Relaxed structures: NaAgF6

In NaAgF6 at 1.5 GPa, every Ag atom was replaced by Cu or Au. Each began in the structure of NaAgF6, and the atoms and the lattice relaxed at 1.5 GPa within its symmetry.

NaAgF6 (R-3m), at 1.5 GPa, relaxed in HSE06 (our DFT code):
{"group": "R-3m", "cell": {"a": 7.413, "c": 6.672}, "sites": [["Ag", "3b", 0, 0, 0.5], ["F", "18h", 0.1026, 0.5513, 0.3379], ["Na", "3a", 0, 0, 0]]}

NaAgF6 (R-3m), at 1.5 GPa, relaxed in LDA (GPAW):
{"group": "R-3m", "cell": {"a": 6.967, "c": 6.451}, "sites": [["Ag", "3b", 0, 0, 0.5], ["F", "18h", 0.0907, 0.5453, 0.3447], ["Na", "3a", 0, 0, 0]]}

NaAgF6 (R-3m), at 1.5 GPa, relaxed in mBEEF (VASP):
{"group": "R-3m", "cell": {"a": 7.288, "c": 6.615}, "sites": [["Ag", "3b", 0, 0, 0.5], ["F", "18h", 0.0973, 0.5486, 0.3417], ["Na", "3a", 0, 0, 0]]}

NaAgF6 (R-3m), at 1.5 GPa, relaxed in AM05 (SIESTA):
{"group": "R-3m", "cell": {"a": 7.304, "c": 6.615}, "sites": [["Ag", "3b", 0, 0, 0.5], ["F", "18h", 0.0945, 0.5472, 0.3464], ["Na", "3a", 0, 0, 0]]}

NaCuF6 (R-3m), at 1.5 GPa, relaxed in HSE06 (our DFT code):
{"group": "R-3m", "cell": {"a": 7.346, "c": 6.274}, "sites": [["Cu", "3b", 0, 0, 0.5], ["F", "18h", 0.1102, 0.2204, 0.6663], ["Na", "3a", 0, 0, 0]]}

NaCuF6 (R-3m), at 1.5 GPa, relaxed in PBEsol (Quantum ESPRESSO):
{"group": "R-3m", "cell": {"a": 7.149, "c": 6.245}, "sites": [["Cu", "3b", 0, 0, 0.5], ["F", "18h", 0.1036, 0.5518, 0.3366], ["Na", "3a", 0, 0, 0]]}

NaCuF6 (R-3m), at 1.5 GPa, relaxed in r2SCAN (our DFT code):
{"group": "R-3m", "cell": {"a": 7.112, "c": 6.229}, "sites": [["Cu", "3b", 0, 0, 0.5], ["F", "18h", 0.1042, 0.5521, 0.3352], ["Na", "3a", 0, 0, 0]]}

NaCuF6 (R-3m), at 1.5 GPa, relaxed in mBEEF (VASP):
{"group": "R-3m", "cell": {"a": 7.203, "c": 6.232}, "sites": [["Cu", "3b", 0, 0, 0.5], ["F", "18h", 0.1051, 0.5525, 0.3378], ["Na", "3a", 0, 0, 0]]}

NaCuF6 (R-3m), at 1.5 GPa, relaxed in AM05 (SIESTA):
{"group": "R-3m", "cell": {"a": 7.125, "c": 6.235}, "sites": [["Cu", "3b", 0, 0, 0.5], ["F", "18h", 0.1005, 0.5502, 0.3397], ["Na", "3a", 0, 0, 0]]}

NaAuF6 (R-3m), at 1.5 GPa, relaxed in HSE06 (our DFT code):
{"group": "R-3m", "cell": {"a": 7.388, "c": 6.848}, "sites": [["Au", "3b", 0, 0, 0.5], ["F", "18h", 0.1003, 0.5501, 0.3363], ["Na", "3a", 0, 0, 0]]}

NaAuF6 (R-3m), at 1.5 GPa, relaxed in PBEsol (Quantum ESPRESSO):
{"group": "R-3m", "cell": {"a": 7.332, "c": 6.799}, "sites": [["Au", "3b", 0, 0, 0.5], ["F", "18h", 0.0964, 0.5482, 0.3413], ["Na", "3a", 0, 0, 0]]}

NaAuF6 (R-3m), at 1.5 GPa, relaxed in r2SCAN (our DFT code):
{"group": "R-3m", "cell": {"a": 7.246, "c": 6.793}, "sites": [["Au", "3b", 0, 0, 0.5], ["F", "18h", 0.0949, 0.5475, 0.3404], ["Na", "3a", 0, 0, 0]]}

NaAuF6 (R-3m), at 1.5 GPa, relaxed in LDA (GPAW):
{"group": "R-3m", "cell": {"a": 7.003, "c": 6.689}, "sites": [["Au", "3b", 0, 0, 0.5], ["F", "18h", 0.0869, 0.5434, 0.3475], ["Na", "3a", 0, 0, 0]]}

NaAuF6 (R-3m), at 1.5 GPa, relaxed in mBEEF (VASP):
{"group": "R-3m", "cell": {"a": 7.281, "c": 6.764}, "sites": [["Au", "3b", 0, 0, 0.5], ["F", "18h", 0.0963, 0.5481, 0.3408], ["Na", "3a", 0, 0, 0]]}

NaAuF6 (R-3m), at 1.5 GPa, relaxed in AM05 (SIESTA):
{"group": "R-3m", "cell": {"a": 7.259, "c": 6.792}, "sites": [["Au", "3b", 0, 0, 0.5], ["F", "18h", 0.0936, 0.5468, 0.3445], ["Na", "3a", 0, 0, 0]]}
